Crystal record: RbKMg2BiSb (Imm2)

RbKMg2BiSb was built from RbKMg2Bi2 (P4mm) by replacing 50% of the Bi by Sb in an ordered pattern.

Method
r2SCAN: meta-GGA DFT (VASP), gave the structure
PBEsol: plane-wave DFT (VASP), relaxed for itself
PET-OMAD-S: machine-learned potential, relaxed for itself
mBEEF: meta-GGA DFT (VASP), relaxed for itself

Computing times, on virtual CPUs of a shared Intel Xeon server
Method | k-points | One run
r2SCAN (VASP) | 4×4×4 | 5.7 min on 2 CPUs
PBEsol (VASP) | 4×4×4 | 4.3 min on 1 CPU
r2SCAN+rVV10 (VASP) | 4×4×4 | 9.2 min on 1 CPU
mBEEF (VASP) | 4×4×4 | 3.1 min on 4 CPUs
HSE06 (VASP) | 2×2×2 | 4.1 min on 4 CPUs
PBEsol0 (VASP) | 2×2×2 | 4 min on 4 CPUs
PET-OMAD-S | n/a | under 1 s on 1 CPU
One run is the wall time to compute the 12-atom cell from scratch, at fixed geometry with those k-points, plus any analysis of its bands, orbitals and charges, which differs between methods.

Spin-orbit coupling is left out of the properties listed below, though the crystal holds Bi and Sb. mBEEF is a meta-GGA that was fitted to molecules, solids and adsorption together. mBEEF typically makes a semiconductor's gap 0.5 eV too narrow.

Structure
Orthorhombic, Imm2 (No. 44), with a = 6.917 Å, b = 6.920 Å, c = 17.049 Å
Mg 8e (0.250, 0.252, 0.1768)
K 2b (0, 1/2, 0.3475), 2b (1/2, 0, 0.3486)
Rb 2a (0, 0, 0.9974), 2a (0, 0, 0.4996)
Sb 2a (0, 0, 0.7730), 2b (0, 1/2, 0.0814)
Bi 2a (0, 0, 0.2771), 2b (1/2, 0, 0.0776)

Properties
Property | r2SCAN | PBEsol | PET-OMAD-S | mBEEF
Band gap (eV) | 1.29 | 0.79 | n/a | 1.24
Formation energy (eV/atom) | −0.677 | −0.539 | −0.543 | −0.588
Volume per atom (Å³) | 34.01 | 33.25 | 33.09 | 34.24
Bulk modulus (GPa) | 22 | 22 | 20 | n/a
Harmonic-mean electron mass (m_e) | 0.132 | 0.096 | n/a | 0.135
Shear modulus (GPa) | 14 | 13 | 13 | n/a
Debye temperature from elasticity (K) | 187 | 183 | 177 | n/a

In r2SCAN the gap is nearly direct in this ordered cell; the valence edge is mainly Bi p and Sb p; the conduction edge is mainly Sb s and Bi s. The hybrid PBEsol0 in the program VASP disagrees on the band gap, giving 1.90 eV.

Stability
At 0 K, PBEsol finds no imaginary vibration at the zone centre.